Relaxed structures: GaBi

The outermost plane of Bi on both faces of a (110) film of GaBi was replaced by P, As or Sb. The film has 12 atoms in its cell. They relaxed, at the in-plane lattice that an earlier step gave it.

A (110) film of GaBi, about 13 Å thick, relaxed in PBEsol (VASP):
12
Lattice="6.327 0 0 0 4.4739 0 0 0 24.1946" pbc="T T F"
Bi 3.084 2.237 6.196
Ga 4.383 0 7.072
Ga 1.727 2.237 8.585
Bi 0.132 0 8.828
Bi 3.242 2.237 10.896
Ga 4.832 0 11.057
Ga 1.669 2.237 13.137
Bi 0.078 0 13.299
Bi 3.295 2.237 15.366
Ga 4.891 0 15.61
Ga 1.219 2.237 17.123
Bi 6.247 0 17.999

A (110) film of GaBi, about 13 Å thick, with P for the outermost Bi, relaxed in PBEsol (VASP):
12
Lattice="6.327 0 0 0 4.4739 0 0 0 24.7816" pbc="T T F"
P 3.177 2.237 7.048
Ga 4.171 0 7.547
Ga 1.761 2.237 8.902
Bi 0.157 0 9.012
Bi 3.252 2.237 11.239
Ga 4.881 0 11.27
Bi 0.089 0 13.543
Ga 1.717 2.237 13.512
Bi 3.32 2.237 15.77
Ga 4.925 0 15.879
Ga 1.008 2.237 17.234
P 0.013 0 17.733

A (110) film of GaBi, about 13 Å thick, with As for the outermost Bi, relaxed in PBEsol (VASP):
12
Lattice="6.327 0 0 0 4.4739 0 0 0 24.7816" pbc="T T F"
As 3.133 2.237 6.881
Ga 4.228 0 7.485
Ga 1.756 2.237 8.909
Bi 0.152 0 9.034
Bi 3.257 2.237 11.231
Ga 4.874 0 11.287
Ga 1.71 2.237 13.494
Bi 0.094 0 13.551
Bi 3.316 2.237 15.747
Ga 4.92 0 15.873
Ga 1.064 2.237 17.297
As 6.296 0 17.9

A (110) film of GaBi, about 13 Å thick, with Sb for the outermost Bi, relaxed in PBEsol (VASP):
12
Lattice="6.327 0 0 0 4.4739 0 0 0 24.7816" pbc="T T F"
Sb 3.108 2.237 6.609
Ga 4.343 0 7.399
Ga 1.727 2.237 8.886
Bi 0.135 0 9.101
Bi 3.245 2.237 11.197
Ga 4.842 0 11.338
Ga 1.678 2.237 13.444
Bi 0.081 0 13.585
Bi 3.299 2.237 15.68
Ga 4.89 0 15.896
Ga 1.18 2.237 17.383
Sb 6.271 0 18.173
